Trigonal Ta4Zr2C3 from first principles

This crystal was modelled from Ta4Nb2C3 (P31m; itself made from Ta2C by substitution) by replacing Nb by Zr.

Method
Our DFT code relaxed the cell in r2SCAN, with our DFT code's soft PAW datasets, plane waves to 500 eV, Gaussian smearing of 0.1 eV. A copy was also relaxed with the hybrid HSE06 (our DFT code), PBEsol (our DFT code) and the machine-learned potential SevenNet-l3i5.

Computing times, on virtual CPUs of a shared AMD EPYC server
Method | k-points | One run
r2SCAN (our DFT code) | 7×7×6 | 56 s on 1 CPU
r2SCAN (VASP) | 7×7×6 | not given
PBEsol (our DFT code) | 7×7×6 | 34 s on 1 CPU
r2SCAN+SOC (our DFT code) | 7×7×6 | 2 min on 1 CPU
TM (VASP) | 7×7×6 | not given
HSE06 (our DFT code) | 7×7×6 | 75 s on 6 CPUs
SevenNet-l3i5 | n/a | under 1 s on 1 CPU
One run is the wall time to compute the 9-atom cell from scratch, at fixed geometry with those k-points, plus any analysis of its bands, orbitals and charges, which differs between methods.

The formation energy's elemental references include diamond-cubic C. HSE06 tends to make a metal's bands too wide and its moments too large, so a GGA is often nearer to measurement. The density of states is a broadened average over interpolated bands, and can be 20% or more from the value at the Fermi level itself.

Properties
Property | r2SCAN | HSE06 | PBEsol | SevenNet-l3i5
Formation energy (eV/atom) | −0.679 | −0.709 | −0.610 | −0.612
Volume per atom (Å³) | 14.77 | 14.69 | 14.46 | 15.06
Density of states at E_F (states/eV per atom) | 0.70 | 0.58 | 0.76 | n/a
Highest phonon at Γ (cm⁻¹) | n/a | 659 | 649 | 632

It has no band gap in r2SCAN, and the states at the Fermi level are mainly Ta d and Zr d. It has none in HSE06 either.

Stability
At 0 K, PBEsol finds it unstable against strain, though HSE06 finds no imaginary vibration at the zone centre.

Structure
data_Ta4Zr2C3
_symmetry_space_group_name_H-M 'P31m'
_symmetry_Int_Tables_number 157
_cell_length_a 5.494
_cell_length_b 5.494
_cell_length_c 5.087
_cell_angle_alpha 90
_cell_angle_beta 90
_cell_angle_gamma 120
loop_
_atom_site_label
_atom_site_fract_x
_atom_site_fract_y
_atom_site_fract_z
C1 0 0.6732 0.9921
Zr1 0.3333 0.6667 0.2595
Ta1 0 0.3309 0.7532
Ta2 0 0 0.2448